Relaxed structures: In6AsSb5

The amount of Sn in In6AsSb5 was varied, by putting it in place of one Sb atom (site 4 of 5) in cells of 36 and 12 atoms. In each cell the atoms and the lattice relaxed.

In6AsSb5 (P3m1), relaxed in PBEsol+D3(BJ) (SIESTA):
{"group": "P3m1", "cell": {"a": 4.535, "c": 22.197}, "sites": [["As", "1b", "1/3", "2/3", 0.4595], ["In", "1a", 0, 0, 0.0017], ["In", "1a", 0, 0, 0.4921], ["In", "1b", "1/3", "2/3", 0.3409], ["In", "1b", "1/3", "2/3", 0.8319], ["In", "1c", "2/3", "1/3", 0.1714], ["In", "1c", "2/3", "1/3", 0.6622], ["Sb", "1a", 0, 0, 0.1277], ["Sb", "1a", 0, 0, 0.6188], ["Sb", "1b", "1/3", "2/3", 0.958], ["Sb", "1c", "2/3", "1/3", 0.2973], ["Sb", "1c", "2/3", "1/3", 0.7884]]}

Sn substituting for Sb (site 4 of 5) in In6AsSb5 (P3m1), 6.67% Sn, relaxed in r2SCAN (VASP):
{"group": "P31m", "cell": {"a": 7.953, "c": 22.407}, "sites": [["As", "3c", 0, 0.3328, 0.5407], ["In", "1a", 0, 0, 0.3366], ["In", "1a", 0, 0, 0.8286], ["In", "2b", "1/3", "2/3", 0.3374], ["In", "2b", "1/3", "2/3", 0.8289], ["In", "3c", 0, 0.3285, 0.1691], ["In", "3c", 0, 0.3334, 0.659], ["In", "3c", 0, 0.6661, 0.5081], ["In", "3c", 0, 0.6685, 0.9987], ["Sb", "1a", 0, 0, 0.7023], ["Sb", "2b", "1/3", "2/3", 0.2105], ["Sb", "2b", "1/3", "2/3", 0.7025], ["Sb", "3c", 0, 0.3352, 0.0421], ["Sb", "3c", 0, 0.6669, 0.872], ["Sb", "3c", 0, 0.6672, 0.3811], ["Sn", "1a", 0, 0, 0.2118]]}

Sn substituting for Sb (site 4 of 5) in In6AsSb5 (P3m1), 6.67% Sn, relaxed in PBEsol (VASP):
{"group": "P31m", "cell": {"a": 7.909, "c": 22.282}, "sites": [["As", "3c", 0, 0.3328, 0.4594], ["In", "1a", 0, 0, 0.1713], ["In", "1a", 0, 0, 0.6637], ["In", "2b", "1/3", "2/3", 0.1711], ["In", "2b", "1/3", "2/3", 0.6627], ["In", "3c", 0, 0.3288, 0.8309], ["In", "3c", 0, 0.3334, 0.3409], ["In", "3c", 0, 0.6661, 0.4919], ["In", "3c", 0, 0.6685, 0.0013], ["Sb", "1a", 0, 0, 0.2976], ["Sb", "2b", "1/3", "2/3", 0.2975], ["Sb", "2b", "1/3", "2/3", 0.7896], ["Sb", "3c", 0, 0.3353, 0.9578], ["Sb", "3c", 0, 0.6669, 0.1279], ["Sb", "3c", 0, 0.6673, 0.619], ["Sn", "1a", 0, 0, 0.7885]]}

Sn substituting for Sb (site 4 of 5) in In6AsSb5 (P3m1), 6.67% Sn, relaxed in PBEsol+D3(BJ) (SIESTA):
{"group": "P31m", "cell": {"a": 7.862, "c": 22.133}, "sites": [["As", "3c", 0, 0.6673, 0.5401], ["In", "1a", 0, 0, 0.3366], ["In", "1a", 0, 0, 0.8286], ["In", "2b", "1/3", "2/3", 0.3374], ["In", "2b", "1/3", "2/3", 0.8289], ["In", "3c", 0, 0.3311, 0.9987], ["In", "3c", 0, 0.334, 0.5082], ["In", "3c", 0, 0.6665, 0.659], ["In", "3c", 0, 0.6717, 0.1692], ["Sb", "1a", 0, 0, 0.7023], ["Sb", "2b", "1/3", "2/3", 0.2104], ["Sb", "2b", "1/3", "2/3", 0.7025], ["Sb", "3c", 0, 0.3327, 0.3811], ["Sb", "3c", 0, 0.333, 0.8721], ["Sb", "3c", 0, 0.6643, 0.0423], ["Sn", "1a", 0, 0, 0.2118]]}

Sn substituting for Sb (site 4 of 5) in In6AsSb5 (P3m1), 20% Sn, relaxed in r2SCAN (VASP):
12
Lattice="2.2882 -3.9632 0 2.2882 3.9632 0 0 0 22.5838" pbc="T T T"
In 0 0 0.063
Sb 0 0 2.905
In 2.288 -1.321 3.883
Sb 2.288 -1.321 6.717
In 2.288 1.321 7.7
As 2.288 1.321 10.352
In 0 0 11.102
Sb 0 0 13.944
In 2.288 -1.321 14.946
Sn 2.288 -1.321 17.766
In 2.288 1.321 18.821
Sb 2.288 1.321 21.655

Sn substituting for Sb (site 4 of 5) in In6AsSb5 (P3m1), 20% Sn, relaxed in PBEsol (VASP):
12
Lattice="2.2745 -3.9395 0 2.2745 3.9395 0 0 0 22.4767" pbc="T T T"
In 0 0 0.058
Sb 0 0 2.884
In 2.274 -1.313 3.865
Sb 2.274 -1.313 6.682
In 2.274 1.313 7.67
As 2.274 1.313 10.309
In 0 0 11.054
Sb 0 0 13.881
In 2.274 -1.313 14.883
Sn 2.274 -1.313 17.686
In 2.274 1.313 18.725
Sb 2.274 1.313 21.544

Sn substituting for Sb (site 4 of 5) in In6AsSb5 (P3m1), 20% Sn, relaxed in PBEsol+D3(BJ) (SIESTA):
12
Lattice="2.2601 -3.9146 0 2.2601 3.9146 0 0 0 22.3327" pbc="T T T"
In 0 0 0.061
Sb 0 0 2.868
In 2.26 -1.305 3.843
Sb 2.26 -1.305 6.641
In 2.26 1.305 7.619
As 2.26 1.305 10.251
In 0 0 10.98
Sb 0 0 13.788
In 2.26 -1.305 14.787
Sn 2.26 -1.305 17.569
In 2.26 1.305 18.6
Sb 2.26 1.305 21.405
